Crystal record: HoNd4Mn2Sb (I4/mcm)

The starting structure is that of Ho5Ni2Bi (I4/mcm), with the Ho on one of its sites replaced by Nd, Ni replaced by Mn, and Bi replaced by Sb.

Method
VASP relaxed the atoms and the lattice in PBE, with PBE PAW potentials (Mn_pv, Sb, Nd_3, Ho_3), a 520 eV cutoff, Gaussian smearing of 0.1 eV and 5×5×5 k-points along the computed cell's own vectors. The spins are collinear and spin–orbit coupling is left out, so no moment has an orbital part. An atom's moment is the part within a sphere round it, so the atoms' moments needn't add up to the cell's. In a test, such moments on V to Ni lay typically 0.2 to 0.4 μB from measured ordered moments. In a test, a search of spin orders like the one below ended with antiparallel spins for three in four known antiferromagnets, and with parallel ones for seven in eight ferromagnets.

Computing times, on virtual CPUs of a shared server
Method | k-points | Work | Runs | Total CPU time
PBE (VASP) | 5×5×5 | 1 cell of 16 atoms, relaxed | 5 | 5.4 h
A total includes any relaxation, mostly from another method's geometry, and further runs for band edges, spin states, other properties or references, whose cells and meshes can differ.

The 4f electrons of Nd are frozen in the core, as in Nd³⁺, so no computed moment includes theirs. By Hund's rules the free ion has 3.27 μB, from spin and orbit together, and a crystal's field can lower that. The 4f electrons of Ho are frozen in the core, as in Ho³⁺, so no computed moment includes theirs. By Hund's rules the free ion has 10 μB, from spin and orbit together, and a crystal's field can lower that. The PBE formation energy is against the pure elements, each relaxed by the same method, and has no fitted corrections. In a test on known compounds, such values lay typically 0.05 eV per atom from measured enthalpies, and over 0.18 in one case of ten. It doesn't show whether the crystal is stable against other compounds.

Results
Property | Method and value
Net spin moment of the 16-atom cell, without the 4f electrons of Nd and Ho | PBE gives 8.10 μB
Formation energy | PBE gives −0.191 eV/atom
Volume | PBE gives 27.67 Å³ per atom

In PBE the state given has antiparallel spins that don't cancel, and no gap or one of under 0.1 eV. Its spins started with sizes of 4 μB on Mn. The crystal was first relaxed from a start with parallel spins, and two other patterns of signs were then tried at that geometry. The first state is the one given. The nearest other had antiparallel spins that cancel, and lay 108 meV per atom of Mn above it. An order that wasn't tried may lie lower. The relaxation kept the symmetry of the atoms and their starting spins. Any distortions of under 0.02 Å were then averaged out.

Structure
The crystal is tetragonal, I4/mcm (No. 140), with a = 8.040 Å, c = 13.698 Å. These and the sites are of the conventional cell, and the computed one has 16 atoms.

Element | Site | Position | Spin moment in PBE, without the 4f electrons of Nd and Ho (μB)
Mn | 8h | 0.3751, 0.1249, 0 | 3.14
Sb | 4a | 0, 0, 1/4 | 0.04
Nd | 16l | 0.1633, 0.3367, 0.1422 | −0.23
Ho | 4c | 0, 0, 0 | −0.52